Sn4PbGe5 (R3m)

This crystal was derived from Sn4SiGe5 (R3m; itself made from Ge by substitution) by replacing Si by Pb.

How was it computed?
VASP relaxed the cell in r2SCAN, with PBE PAW potentials (Ge_d, Sn_d, Pb_d), a 500 eV cutoff, Gaussian smearing of 0.1 eV. A copy was also relaxed with the machine-learned potential MACE-MPA-0.

Computing times, on virtual CPUs of a shared Intel Xeon server
Method | k-points | One run
r2SCAN (VASP) | 8×8×8 | 3.6 min on 12 CPUs
rSCAN (VASP) | 8×8×8 | 3.3 min on 6 CPUs
MACE-MPA-0 | n/a | under 1 s on 1 CPU
One run is the wall time to compute the 10-atom cell from scratch, at fixed geometry with those k-points, plus any analysis of its bands, orbitals and charges, which differs between methods.

The density of states is a broadened average over interpolated bands, and can be 20% or more from the value at the Fermi level itself.

Where are the atoms?
The crystal is trigonal (R3m). Its primitive cell in extended XYZ format, in Å:
10
Lattice="2.181 3.7776 0 -2.181 3.7776 0 0 -2.5184 17.9066" pbc="T T T"
Pb 0 2.518 17.158
Ge 0 0 0.225
Ge 0 0 13.358
Ge 0 5.037 6.934
Ge 0 2.518 6.22
Ge 0 2.518 3.75
Sn 0 2.518 14.238
Sn 0 0 10.711
Sn 0 5.037 9.586
Sn 0 0 2.876

What does the calculation predict?
Property | Method and value
Formation energy (eV/atom) | r2SCAN gives 0.108, MACE-MPA-0 gives 0.100
Volume per atom (Å³) | r2SCAN gives 29.51, MACE-MPA-0 gives 29.86
Bulk modulus (GPa) | MACE-MPA-0 gives 42
Density of states at E_F (states/eV per atom) | r2SCAN gives 0.09

It has no band gap in r2SCAN, and the states at the Fermi level are mainly Sn p and Ge p.

What is known of its stability?
At 0 K, MACE-MPA-0 finds no imaginary vibration in a supercell of 40 atoms. In r2SCAN it is unstable against its elements.